Trigonal BaMg2Pt from first principles

BaMg2Pt was derived from BaMg2Au (R3m) by replacing Au by Pt.

Method
Structure relaxed by r2SCAN in our DFT code. Relaxed separately: PBEsol (our DFT code).

Computing times, on virtual CPUs of a shared Intel Xeon server
Method | k-points | One run
r2SCAN (our DFT code) | 10×10×10 | 3.2 min on 1 CPU
PBEsol (our DFT code) | 10×10×10 | 96 s on 1 CPU
MS-PBEl (VASP) | 10×10×10 | not given
SCAN (VASP) | 10×10×10 | not given
HSE06 (our DFT code) | 8×8×8 | 96 s on 6 CPUs
One run is the wall time to compute the 4-atom cell from scratch, at fixed geometry with those k-points, plus any analysis of its bands, orbitals and charges, which differs between methods.

The plasma energy is the unscreened one, from the bands' slopes on the Fermi surface, which was sampled on a fine grid of its own, and not on the k-mesh. It is not the plasmon's energy, which is shifted by transitions between bands. Among metals that have been measured, Drude fits to optical data mostly come within 10% of such values for simple and noble metals. They are up to about 40% lower for transition metals and their compounds, and lower still for strongly correlated ones. The mean over directions is a root mean square. Spin-orbit coupling can matter with Pt: in tests on metals with 5d elements, it lowered the plasma energy by 5% typically and 17% at most. The resistivity is only the part that phonons cause in a perfect, ordered crystal, by the Boltzmann equation with harmonic phonons and no thermal expansion. In tests, half of 74 compounds measured 1.1 to 2 times r2SCAN's value, or 1.2 to 2.1 times PBEsol's, in part from their defects. A quarter measured more, carbides often several times as much, and a few about a third less than was computed. Spin-orbit coupling is left out, and can matter with Pt: in tests with Ta, W, Re, Ir and Pt, leaving it out put the resistivity 4 to 36% low. The mean over directions is the inverse of the mean conductivity, and is near a polycrystal's value.

Structure
The crystal is trigonal (R3m). Its primitive cell in JSON:
{"lattice_angstrom": [[-4.7126, 0.0, 0.0], [2.3563, -4.0812, 0.0], [2.3563, 1.3604, 5.9077]], "species": ["Mg", "Mg", "Ba", "Pt"], "fractional": [[0.6165, 0.8083, 0.4248], [0.0477, 0.5239, 0.5716], [0.0015, 0.0008, 0.0023], [0.3692, 0.1846, 0.5539]]}

Properties
Method | Formation energy (eV/atom) | Volume per atom (Å³) | Resistivity from phonons at 300 K (mean over directions), in μΩ cm | Drude plasma energy (mean over directions), in eV
r2SCAN | −0.531 | 28.41 | 34.7 | 4.06
PBEsol | −0.464 | 27.30 | 34.6 | 3.98

It has no band gap in r2SCAN. It has none in HSE06 either.

Stability
At 0 K, r2SCAN finds no imaginary vibration in a supercell of 256 atoms.